Relaxed structures: Mg2ZrPt3

One point defect at a time was put into Mg2ZrPt3: Pt vacancy (next to 8 Mg and 4 Pt); Zr-on-Pt antisite (next to 8 Mg and 4 Pt); Pt vacancy (next to 4 Mg, 4 Pt and 4 Zr). The perfect cell has 24 atoms. Its lattice was held, and the atoms relaxed.

Mg2ZrPt3 (P4/mmm), relaxed in r2SCAN:
{"group": "P4/mmm", "cell": {"a": 3.027, "c": 10.706}, "sites": [["Mg", "2g", 0, 0, 0.3421], ["Pt", "1d", 0.5, 0.5, 0.5], ["Pt", "2h", 0.5, 0.5, 0.1789], ["Zr", "1a", 0, 0, 0]]}

Mg2ZrPt3 (P4/mmm), relaxed in PBEsol:
{"group": "P4/mmm", "cell": {"a": 2.994, "c": 10.788}, "sites": [["Mg", "2g", 0, 0, 0.3419], ["Pt", "1d", 0.5, 0.5, 0.5], ["Pt", "2h", 0.5, 0.5, 0.1781], ["Zr", "1a", 0, 0, 0]]}

A neutral Pt vacancy (next to 8 Mg and 4 Pt) in Mg2ZrPt3 (P4/mmm), 24-atom cell, relaxed in r2SCAN:
{"group": "I4/mmm", "cell": {"a": 6.053, "c": 21.413}, "sites": [["Mg", "16m", 0.2486, 0.2486, 0.4218], ["Pt", "2a", 0, 0, 0], ["Pt", "4c", 0, 0.5, 0], ["Pt", "4e", 0, 0, 0.1608], ["Pt", "4e", 0, 0, 0.3388], ["Pt", "8g", 0, 0.5, 0.1593], ["Zr", "8f", 0.25, 0.25, 0.25]]}

A neutral Pt vacancy (next to 8 Mg and 4 Pt) in Mg2ZrPt3 (P4/mmm), 24-atom cell, relaxed in PBEsol:
{"group": "I4/mmm", "cell": {"a": 5.988, "c": 21.576}, "sites": [["Mg", "16m", 0.248, 0.248, 0.4219], ["Pt", "2a", 0, 0, 0], ["Pt", "4c", 0, 0.5, 0], ["Pt", "4e", 0, 0, 0.1609], ["Pt", "4e", 0, 0, 0.3385], ["Pt", "8g", 0, 0.5, 0.1598], ["Zr", "8f", 0.25, 0.25, 0.25]]}

A neutral Zr-on-Pt antisite (next to 8 Mg and 4 Pt) in Mg2ZrPt3 (P4/mmm), 24-atom cell, relaxed in r2SCAN:
{"group": "I4/mmm", "cell": {"a": 6.053, "c": 21.413}, "sites": [["Mg", "16m", 0.2381, 0.2381, 0.084], ["Pt", "2a", 0, 0, 0], ["Pt", "4c", 0, 0.5, 0], ["Pt", "4e", 0, 0, 0.1651], ["Pt", "4e", 0, 0, 0.3447], ["Pt", "8g", 0, 0.5, 0.1635], ["Zr", "2b", 0, 0, 0.5], ["Zr", "8f", 0.25, 0.25, 0.25]]}

A neutral Zr-on-Pt antisite (next to 8 Mg and 4 Pt) in Mg2ZrPt3 (P4/mmm), 24-atom cell, relaxed in PBEsol:
{"group": "I4/mmm", "cell": {"a": 5.988, "c": 21.576}, "sites": [["Mg", "16m", 0.2391, 0.2391, 0.0843], ["Pt", "2a", 0, 0, 0], ["Pt", "4c", 0, 0.5, 0], ["Pt", "4e", 0, 0, 0.165], ["Pt", "4e", 0, 0, 0.3432], ["Pt", "8g", 0, 0.5, 0.1637], ["Zr", "2b", 0, 0, 0.5], ["Zr", "8f", 0.25, 0.25, 0.25]]}

A neutral Pt vacancy (next to 4 Mg, 4 Pt and 4 Zr) in Mg2ZrPt3 (P4/mmm), 24-atom cell, relaxed in r2SCAN:
{"group": "I4mm", "cell": {"a": 6.053, "c": 21.413}, "sites": [["Mg", "8c", 0.2469, 0.2469, 0.42], ["Mg", "8c", 0.2487, 0.2487, 0.0791], ["Pt", "2a", 0, 0, 0.1656], ["Pt", "2a", 0, 0, 0.5], ["Pt", "2a", 0, 0, 0.6624], ["Pt", "2a", 0, 0, 0.8424], ["Pt", "2a", 0, 0, 0.9985], ["Pt", "4b", 0, 0.5, 0.1597], ["Pt", "4b", 0, 0.5, 0.3373], ["Pt", "4b", 0, 0.5, 0.4991], ["Zr", "8c", 0.2477, 0.2477, 0.7508]]}

A neutral Pt vacancy (next to 4 Mg, 4 Pt and 4 Zr) in Mg2ZrPt3 (P4/mmm), 24-atom cell, relaxed in PBEsol:
{"group": "I4mm", "cell": {"a": 5.988, "c": 21.576}, "sites": [["Mg", "8c", 0.2467, 0.2467, 0.4196], ["Mg", "8c", 0.2486, 0.2486, 0.0792], ["Pt", "2a", 0, 0, 0.1648], ["Pt", "2a", 0, 0, 0.5001], ["Pt", "2a", 0, 0, 0.6624], ["Pt", "2a", 0, 0, 0.8414], ["Pt", "2a", 0, 0, 0.9983], ["Pt", "4b", 0, 0.5, 0.1609], ["Pt", "4b", 0, 0.5, 0.3373], ["Pt", "4b", 0, 0.5, 0.499], ["Zr", "8c", 0.2483, 0.2483, 0.751]]}
